Relaxed structures: WMo2Se6

Biaxial strain was applied to WMo2Se6 in the (0001) plane. Positive strain is tensile. Indices refer to the conventional cell of the ordered crystal (P-6m2). The atoms and the rest of the lattice relaxed, so that the only stress is the imposed one.

WMo2Se6 (P-6m2), unstable to distortion according to a learned potential, relaxed in HSE06+D3 (VASP):
{"group": "P-6m2", "cell": {"a": 3.264, "c": 20.258}, "sites": [["Mo", "2h", "1/3", "2/3", 0.3238], ["Se", "2g", 0, 0, 0.2422], ["Se", "2g", 0, 0, 0.4054], ["Se", "2h", "1/3", "2/3", 0.0822], ["W", "1a", 0, 0, 0]]}

WMo2Se6 (P-6m2), unstable to distortion according to a learned potential, relaxed in rev-vdW-DF2 (VASP):
{"group": "P-6m2", "cell": {"a": 3.301, "c": 20.195}, "sites": [["Mo", "2h", "1/3", "2/3", 0.3234], ["Se", "2g", 0, 0, 0.2403], ["Se", "2g", 0, 0, 0.4064], ["Se", "2h", "1/3", "2/3", 0.0836], ["W", "1a", 0, 0, 0]]}

WMo2Se6 (P-6m2), unstable to distortion according to a learned potential, relaxed in r2SCAN+D3(BJ) (VASP):
{"group": "P-6m2", "cell": {"a": 3.3, "c": 20.14}, "sites": [["Mo", "2h", "1/3", "2/3", 0.3239], ["Se", "2g", 0, 0, 0.2415], ["Se", "2g", 0, 0, 0.4062], ["Se", "2h", "1/3", "2/3", 0.0827], ["W", "1a", 0, 0, 0]]}

WMo2Se6 (P-6m2), -3% biaxial strain in the (0001) plane, relaxed in HSE06+D3 (VASP):
{"group": "P-6m2", "cell": {"a": 3.166, "c": 20.476}, "sites": [["Mo", "2h", "1/3", "2/3", 0.3242], ["Se", "2g", 0, 0, 0.2417], ["Se", "2g", 0, 0, 0.4066], ["Se", "2h", "1/3", "2/3", 0.0831], ["W", "1a", 0, 0, 0]]}

WMo2Se6 (P-6m2), -3% biaxial strain in the (0001) plane, relaxed in rev-vdW-DF2 (VASP):
{"group": "P-6m2", "cell": {"a": 3.202, "c": 20.461}, "sites": [["Mo", "2h", "1/3", "2/3", 0.3238], ["Se", "2g", 0, 0, 0.24], ["Se", "2g", 0, 0, 0.4076], ["Se", "2h", "1/3", "2/3", 0.0844], ["W", "1a", 0, 0, 0]]}

WMo2Se6 (P-6m2), -3% biaxial strain in the (0001) plane, relaxed in r2SCAN+D3(BJ) (VASP):
{"group": "P-6m2", "cell": {"a": 3.201, "c": 20.373}, "sites": [["Mo", "2h", "1/3", "2/3", 0.3243], ["Se", "2g", 0, 0, 0.2412], ["Se", "2g", 0, 0, 0.4075], ["Se", "2h", "1/3", "2/3", 0.0836], ["W", "1a", 0, 0, 0]]}

WMo2Se6 (P-6m2), -1.5% biaxial strain in the (0001) plane, relaxed in HSE06+D3 (VASP):
{"group": "P-6m2", "cell": {"a": 3.215, "c": 20.364}, "sites": [["Mo", "2h", "1/3", "2/3", 0.3239], ["Se", "2g", 0, 0, 0.2419], ["Se", "2g", 0, 0, 0.4059], ["Se", "2h", "1/3", "2/3", 0.0826], ["W", "1a", 0, 0, 0]]}

WMo2Se6 (P-6m2), -1.5% biaxial strain in the (0001) plane, relaxed in rev-vdW-DF2 (VASP):
{"group": "P-6m2", "cell": {"a": 3.252, "c": 20.324}, "sites": [["Mo", "2h", "1/3", "2/3", 0.3237], ["Se", "2g", 0, 0, 0.2402], ["Se", "2g", 0, 0, 0.4071], ["Se", "2h", "1/3", "2/3", 0.084], ["W", "1a", 0, 0, 0]]}

WMo2Se6 (P-6m2), -1.5% biaxial strain in the (0001) plane, relaxed in r2SCAN+D3(BJ) (VASP):
{"group": "P-6m2", "cell": {"a": 3.251, "c": 20.252}, "sites": [["Mo", "2h", "1/3", "2/3", 0.3241], ["Se", "2g", 0, 0, 0.2413], ["Se", "2g", 0, 0, 0.4068], ["Se", "2h", "1/3", "2/3", 0.0831], ["W", "1a", 0, 0, 0]]}

WMo2Se6 (P-6m2), +1.5% biaxial strain in the (0001) plane, relaxed in HSE06+D3 (VASP):
{"group": "P-6m2", "cell": {"a": 3.313, "c": 20.149}, "sites": [["Mo", "2h", "1/3", "2/3", 0.3236], ["Se", "2g", 0, 0, 0.2424], ["Se", "2g", 0, 0, 0.4048], ["Se", "2h", "1/3", "2/3", 0.0817], ["W", "1a", 0, 0, 0]]}

WMo2Se6 (P-6m2), +1.5% biaxial strain in the (0001) plane, relaxed in rev-vdW-DF2 (VASP):
{"group": "P-6m2", "cell": {"a": 3.351, "c": 20.07}, "sites": [["Mo", "2h", "1/3", "2/3", 0.3232], ["Se", "2g", 0, 0, 0.2404], ["Se", "2g", 0, 0, 0.4059], ["Se", "2h", "1/3", "2/3", 0.0832], ["W", "1a", 0, 0, 0]]}

WMo2Se6 (P-6m2), +1.5% biaxial strain in the (0001) plane, relaxed in r2SCAN+D3(BJ) (VASP):
{"group": "P-6m2", "cell": {"a": 3.35, "c": 20.029}, "sites": [["Mo", "2h", "1/3", "2/3", 0.3236], ["Se", "2g", 0, 0, 0.2416], ["Se", "2g", 0, 0, 0.4056], ["Se", "2h", "1/3", "2/3", 0.0823], ["W", "1a", 0, 0, 0]]}

WMo2Se6 (P-6m2), +3% biaxial strain in the (0001) plane, relaxed in HSE06+D3 (VASP):
{"group": "P-6m2", "cell": {"a": 3.362, "c": 20.049}, "sites": [["Mo", "2h", "1/3", "2/3", 0.3235], ["Se", "2g", 0, 0, 0.2427], ["Se", "2g", 0, 0, 0.4044], ["Se", "2h", "1/3", "2/3", 0.0813], ["W", "1a", 0, 0, 0]]}

WMo2Se6 (P-6m2), +3% biaxial strain in the (0001) plane, relaxed in rev-vdW-DF2 (VASP):
{"group": "P-6m2", "cell": {"a": 3.4, "c": 19.947}, "sites": [["Mo", "2h", "1/3", "2/3", 0.3229], ["Se", "2g", 0, 0, 0.2405], ["Se", "2g", 0, 0, 0.4053], ["Se", "2h", "1/3", "2/3", 0.0828], ["W", "1a", 0, 0, 0]]}

WMo2Se6 (P-6m2), +3% biaxial strain in the (0001) plane, relaxed in r2SCAN+D3(BJ) (VASP):
{"group": "P-6m2", "cell": {"a": 3.399, "c": 19.919}, "sites": [["Mo", "2h", "1/3", "2/3", 0.3234], ["Se", "2g", 0, 0, 0.2417], ["Se", "2g", 0, 0, 0.405], ["Se", "2h", "1/3", "2/3", 0.0819], ["W", "1a", 0, 0, 0]]}

WMo2Se6 (P-6m2), +3% biaxial strain in the (0001) plane, other dimensions held, relaxed in HSE06+D3 (VASP):
{"group": "P-6m2", "cell": {"a": 3.362, "c": 20.249}, "sites": [["Mo", "2h", "1/3", "2/3", 0.3233], ["Se", "2g", 0, 0, 0.2432], ["Se", "2g", 0, 0, 0.4034], ["Se", "2h", "1/3", "2/3", 0.0805], ["W", "1a", 0, 0, 0]]}

WMo2Se6 (P-6m2), +3% biaxial strain in the (0001) plane, other dimensions held, relaxed in rev-vdW-DF2 (VASP):
{"group": "P-6m2", "cell": {"a": 3.4, "c": 20.196}, "sites": [["Mo", "2h", "1/3", "2/3", 0.3225], ["Se", "2g", 0, 0, 0.241], ["Se", "2g", 0, 0, 0.4039], ["Se", "2h", "1/3", "2/3", 0.0819], ["W", "1a", 0, 0, 0]]}

WMo2Se6 (P-6m2), +3% biaxial strain in the (0001) plane, other dimensions held, relaxed in r2SCAN+D3(BJ) (VASP):
{"group": "P-6m2", "cell": {"a": 3.399, "c": 20.14}, "sites": [["Mo", "2h", "1/3", "2/3", 0.3229], ["Se", "2g", 0, 0, 0.2421], ["Se", "2g", 0, 0, 0.4037], ["Se", "2h", "1/3", "2/3", 0.0811], ["W", "1a", 0, 0, 0]]}
